Relaxed structures: C7H7IN2S

In C7H7IN2S at 2 GPa, every S atom was replaced by O, Se or Te. Each began in the structure of C7H7IN2S, and the atoms and the lattice relaxed at 2 GPa within its symmetry.

C7H7IN2O (P-1), at 2 GPa, relaxed in HSE06+D3 (VASP):
{"group": "P-1", "cell": {"a": 5.482, "b": 7.3, "c": 9.351, "alpha": 79.42, "beta": 89.86, "gamma": 88.56}, "sites": [["C", "2i", 0.0823, 0.2259, 0.5014], ["C", "2i", 0.1113, 0.5649, 0.751], ["C", "2i", 0.1185, 0.3521, 0.2469], ["C", "2i", 0.1487, 0.6937, 0.495], ["C", "2i", 0.2145, 0.2454, 0.374], ["C", "2i", 0.2428, 0.5895, 0.6225], ["C", "2i", 0.3635, 0.2372, 0.0625], ["H", "2i", 0.1107, 0.0535, 0.1597], ["H", "2i", 0.1856, 0.4811, 0.849], ["H", "2i", 0.2507, 0.7092, 0.3945], ["H", "2i", 0.3319, 0.5089, 0.0836], ["H", "2i", 0.3336, 0.9548, 0.064], ["H", "2i", 0.3943, 0.1817, 0.3724], ["H", "2i", 0.4213, 0.5233, 0.6215], ["I", "2i", 0.257, 0.0948, 0.6906], ["N", "2i", 0.2624, 0.07, 0.0981], ["N", "2i", 0.2628, 0.3792, 0.1197], ["O", "2i", 0.459, 0.736, 0.0231]]}

C7H7IN2O (P-1), at 2 GPa, relaxed in rVV10 (our DFT code):
{"group": "P-1", "cell": {"a": 5.389, "b": 7.346, "c": 9.326, "alpha": 99.78, "beta": 90.91, "gamma": 91.28}, "sites": [["C", "2i", 0.0778, 0.7743, 0.5017], ["C", "2i", 0.1103, 0.6459, 0.2469], ["C", "2i", 0.1231, 0.4398, 0.7498], ["C", "2i", 0.1565, 0.3085, 0.493], ["C", "2i", 0.21, 0.7553, 0.3737], ["C", "2i", 0.2543, 0.4154, 0.6201], ["C", "2i", 0.3609, 0.7622, 0.0616], ["H", "2i", 0.1017, 0.9464, 0.1564], ["H", "2i", 0.2005, 0.5254, 0.8471], ["H", "2i", 0.2577, 0.2935, 0.3917], ["H", "2i", 0.3245, 0.4892, 0.0825], ["H", "2i", 0.3301, 0.0459, 0.0611], ["H", "2i", 0.3926, 0.8204, 0.3715], ["H", "2i", 0.4348, 0.4844, 0.6184], ["I", "2i", 0.2651, 0.908, 0.693], ["N", "2i", 0.2551, 0.6192, 0.1186], ["N", "2i", 0.2567, 0.9296, 0.0948], ["O", "2i", 0.4557, 0.2639, 0.0225]]}

C7H7IN2O (P-1), at 2 GPa, relaxed in r2SCAN+D3(BJ) (our DFT code):
{"group": "P-1", "cell": {"a": 5.392, "b": 7.338, "c": 9.255, "alpha": 99.49, "beta": 90.74, "gamma": 91.45}, "sites": [["C", "2i", 0.0779, 0.7734, 0.5016], ["C", "2i", 0.1136, 0.6463, 0.2472], ["C", "2i", 0.1186, 0.4392, 0.7501], ["C", "2i", 0.1552, 0.3094, 0.4935], ["C", "2i", 0.2114, 0.7548, 0.374], ["C", "2i", 0.2506, 0.4156, 0.6208], ["C", "2i", 0.3653, 0.7615, 0.0622], ["H", "2i", 0.109, 0.9428, 0.1571], ["H", "2i", 0.1942, 0.5244, 0.8475], ["H", "2i", 0.2565, 0.2948, 0.3924], ["H", "2i", 0.3268, 0.4909, 0.0836], ["H", "2i", 0.3341, 0.0429, 0.0613], ["H", "2i", 0.393, 0.8195, 0.372], ["H", "2i", 0.4302, 0.4841, 0.6193], ["I", "2i", 0.2588, 0.9071, 0.6924], ["N", "2i", 0.2595, 0.6198, 0.1199], ["N", "2i", 0.2624, 0.9274, 0.0956], ["O", "2i", 0.454, 0.2646, 0.0218]]}

C7H7IN2Se (P-1), at 2 GPa, relaxed in HSE06+D3 (VASP):
{"group": "P-1", "cell": {"a": 5.11, "b": 8.651, "c": 9.545, "alpha": 100.16, "beta": 92.06, "gamma": 94.32}, "sites": [["C", "2i", 0.0626, 0.7618, 0.4982], ["C", "2i", 0.1135, 0.4503, 0.7445], ["C", "2i", 0.1153, 0.6465, 0.2552], ["C", "2i", 0.1709, 0.33, 0.5004], ["C", "2i", 0.2065, 0.7516, 0.3778], ["C", "2i", 0.2553, 0.4367, 0.6226], ["C", "2i", 0.3656, 0.7589, 0.0812], ["H", "2i", 0.0989, 0.9003, 0.1745], ["H", "2i", 0.1823, 0.5344, 0.8385], ["H", "2i", 0.2817, 0.3184, 0.4052], ["H", "2i", 0.3194, 0.9919, 0.0771], ["H", "2i", 0.326, 0.5261, 0.0934], ["H", "2i", 0.3901, 0.8225, 0.3785], ["H", "2i", 0.4356, 0.5107, 0.624], ["I", "2i", 0.227, 0.9058, 0.6821], ["N", "2i", 0.2617, 0.8942, 0.1175], ["N", "2i", 0.2682, 0.6351, 0.1344], ["Se", "2i", 0.3549, 0.2564, 0.0367]]}

C7H7IN2Se (P-1), at 2 GPa, relaxed in rVV10 (our DFT code):
{"group": "P-1", "cell": {"a": 4.977, "b": 8.727, "c": 9.597, "alpha": 99.89, "beta": 92.6, "gamma": 93.62}, "sites": [["C", "2i", 0.0593, 0.762, 0.4957], ["C", "2i", 0.1099, 0.4541, 0.7452], ["C", "2i", 0.1197, 0.6467, 0.2541], ["C", "2i", 0.1761, 0.3328, 0.5024], ["C", "2i", 0.2079, 0.7539, 0.376], ["C", "2i", 0.2569, 0.4419, 0.6238], ["C", "2i", 0.3761, 0.7595, 0.0795], ["H", "2i", 0.1066, 0.9045, 0.1779], ["H", "2i", 0.1754, 0.5402, 0.8386], ["H", "2i", 0.2902, 0.3222, 0.4075], ["H", "2i", 0.3243, 0.9936, 0.0757], ["H", "2i", 0.3301, 0.5256, 0.0906], ["H", "2i", 0.3932, 0.8274, 0.3771], ["H", "2i", 0.4384, 0.5184, 0.6252], ["I", "2i", 0.2307, 0.9072, 0.6817], ["N", "2i", 0.2726, 0.8966, 0.1189], ["N", "2i", 0.2765, 0.6361, 0.1332], ["Se", "2i", 0.3394, 0.2578, 0.0429]]}

C7H7IN2Se (P-1), at 2 GPa, relaxed in r2SCAN+D3(BJ) (our DFT code):
{"group": "P-1", "cell": {"a": 5.021, "b": 8.683, "c": 9.46, "alpha": 99.66, "beta": 92.52, "gamma": 93.78}, "sites": [["C", "2i", 0.0605, 0.761, 0.4969], ["C", "2i", 0.1095, 0.4531, 0.746], ["C", "2i", 0.1195, 0.6458, 0.2537], ["C", "2i", 0.1739, 0.3324, 0.5012], ["C", "2i", 0.2083, 0.752, 0.3765], ["C", "2i", 0.2548, 0.4404, 0.6237], ["C", "2i", 0.3756, 0.7583, 0.0789], ["H", "2i", 0.1082, 0.901, 0.1753], ["H", "2i", 0.1753, 0.5378, 0.8403], ["H", "2i", 0.2864, 0.3215, 0.4057], ["H", "2i", 0.3272, 0.9916, 0.0754], ["H", "2i", 0.329, 0.5251, 0.0905], ["H", "2i", 0.392, 0.8244, 0.3773], ["H", "2i", 0.4354, 0.5155, 0.625], ["I", "2i", 0.2241, 0.9073, 0.6826], ["N", "2i", 0.2726, 0.8943, 0.1172], ["N", "2i", 0.2749, 0.6349, 0.1323], ["Se", "2i", 0.3424, 0.2581, 0.0408]]}

C7H7IN2Te (P-1), at 2 GPa, relaxed in HSE06+D3 (VASP):
{"group": "P-1", "cell": {"a": 5.657, "b": 8.783, "c": 9.117, "alpha": 99.8, "beta": 99.69, "gamma": 96.77}, "sites": [["C", "2i", 0.0327, 0.5112, 0.7461], ["C", "2i", 0.0636, 0.7559, 0.4774], ["C", "2i", 0.1492, 0.2735, 0.63], ["C", "2i", 0.1844, 0.5187, 0.3578], ["C", "2i", 0.2024, 0.4103, 0.7394], ["C", "2i", 0.2274, 0.6506, 0.4714], ["C", "2i", 0.3964, 0.1088, 0.7549], ["H", "2i", 0.102, 0.861, 0.5638], ["H", "2i", 0.1648, 0.2061, 0.8771], ["H", "2i", 0.3158, 0.4391, 0.3512], ["H", "2i", 0.3589, 0.119, 0.5314], ["H", "2i", 0.3592, 0.1034, 0.9728], ["H", "2i", 0.3732, 0.4355, 0.8193], ["H", "2i", 0.3925, 0.6752, 0.5562], ["I", "2i", 0.1147, 0.7117, 0.915], ["N", "2i", 0.3054, 0.1449, 0.8771], ["N", "2i", 0.3133, 0.1642, 0.6318], ["Te", "2i", 0.3274, 0.0284, 0.2374]]}

C7H7IN2Te (P-1), at 2 GPa, relaxed in rVV10 (our DFT code):
{"group": "P-1", "cell": {"a": 5.61, "b": 8.745, "c": 9.153, "alpha": 98.91, "beta": 99.11, "gamma": 98.11}, "sites": [["C", "2i", 0.0266, 0.5096, 0.7432], ["C", "2i", 0.0649, 0.7563, 0.4815], ["C", "2i", 0.1492, 0.2742, 0.6272], ["C", "2i", 0.1915, 0.5211, 0.3616], ["C", "2i", 0.2006, 0.4112, 0.7372], ["C", "2i", 0.2318, 0.6524, 0.4761], ["C", "2i", 0.4008, 0.1102, 0.7541], ["H", "2i", 0.1018, 0.8614, 0.5682], ["H", "2i", 0.1726, 0.2114, 0.8799], ["H", "2i", 0.3257, 0.4429, 0.3551], ["H", "2i", 0.3555, 0.1167, 0.5281], ["H", "2i", 0.365, 0.1055, 0.9744], ["H", "2i", 0.3726, 0.438, 0.8178], ["H", "2i", 0.3974, 0.6776, 0.562], ["I", "2i", 0.1065, 0.7126, 0.9154], ["N", "2i", 0.3133, 0.1491, 0.8786], ["N", "2i", 0.3152, 0.1651, 0.6298], ["Te", "2i", 0.3221, 0.0311, 0.2371]]}

C7H7IN2Te (P-1), at 2 GPa, relaxed in r2SCAN+D3(BJ) (our DFT code):
{"group": "P-1", "cell": {"a": 5.568, "b": 8.804, "c": 9.08, "alpha": 99.04, "beta": 98.98, "gamma": 97.73}, "sites": [["C", "2i", 0.0302, 0.5077, 0.7434], ["C", "2i", 0.0662, 0.7567, 0.4802], ["C", "2i", 0.148, 0.2722, 0.6282], ["C", "2i", 0.1884, 0.5213, 0.3612], ["C", "2i", 0.2016, 0.4078, 0.7379], ["C", "2i", 0.2311, 0.6521, 0.4747], ["C", "2i", 0.3974, 0.1087, 0.7544], ["H", "2i", 0.1049, 0.861, 0.5663], ["H", "2i", 0.1653, 0.2063, 0.8787], ["H", "2i", 0.32, 0.442, 0.355], ["H", "2i", 0.3546, 0.1162, 0.5289], ["H", "2i", 0.3598, 0.1032, 0.974], ["H", "2i", 0.3732, 0.4323, 0.8184], ["H", "2i", 0.3972, 0.6762, 0.5597], ["I", "2i", 0.1125, 0.7083, 0.9126], ["N", "2i", 0.3071, 0.1458, 0.8783], ["N", "2i", 0.3126, 0.1634, 0.6303], ["Te", "2i", 0.3258, 0.0288, 0.2391]]}
